Monoclinic AlInGa2Zn2O8 from first principles

AlInGa2Zn2O8 was built from InGaZnO4 (Imma; itself made from ZnGa2O4 by substitution) by replacing 50% of the In by Al in an ordered pattern.

Method
We optimised the atoms and lattice with plane-wave PBEsol in VASP, keeping the symmetry. We then ran the hybrid PBE0 (our DFT code) on the result. For comparison we relaxed it with PBE+U (our DFT code; an effective U of 7.5 eV on Zn d (orthogonalised atomic orbitals)).

Computing times, on virtual CPUs of a shared Intel Xeon (Granite Rapids) server
Method | k-points | One run
PBEsol (VASP) | 5×5×5 | not given
PBE+U (our DFT code) | 5×5×5 | 60 s on 1 CPU
r2SCAN+D4 (our DFT code) | 5×5×5 | 44 s on 1 CPU
PBE0 (our DFT code) | 3×3×3 | 5.1 min on 1 CPU
One run is the wall time to compute the 14-atom cell from scratch, at fixed geometry with those k-points, plus any analysis of its bands, orbitals and charges, which differs between methods.

Structure
Monoclinic, C2/m (No. 12), with a = 10.209 Å, b = 5.928 Å, c = 6.029 Å, β = 124.4°
O 8j (0.0132, 0.229, 0.286), 4i (0.2508, 0, 0.283), 4i (0.2348, 0, 0.717)
Zn 4i (0.3764, 0, 0.127)
Ga 4f (1/4, 1/4, 1/2)
Al 2c (0, 0, 1/2)
In 2a (0, 0, 0)

Al has 6 O at 1.93 to 1.98 Å; Zn has 4 O at 1.97 to 2.04 Å; In has 6 O at 2.13 to 2.14 Å.

Properties
Property | Method and value
Band gap (eV) | PBEsol gives 2.18, PBE0 gives 4.70, PBE+U gives 2.15
Formation energy (eV/atom) | PBEsol gives −1.993
Volume per atom (Å³) | PBEsol gives 10.75, PBE+U gives 11.15
Mean static permittivity | PBEsol gives 11.1
Bulk modulus (GPa) | PBEsol gives 176, PBE+U gives 160
Harmonic-mean electron mass (m_e) | PBEsol gives 0.241, PBE+U gives 0.237

In PBEsol the gap is nearly direct; the valence edge is mainly O p; the conduction edge is mainly O s and Zn s.

Stability
At 0 K, PBEsol finds no imaginary vibration at the zone centre. Its PBEsol energy of mixing from InGaZnO4 and AlGaZnO4 in the Imma structure is +15 meV/atom.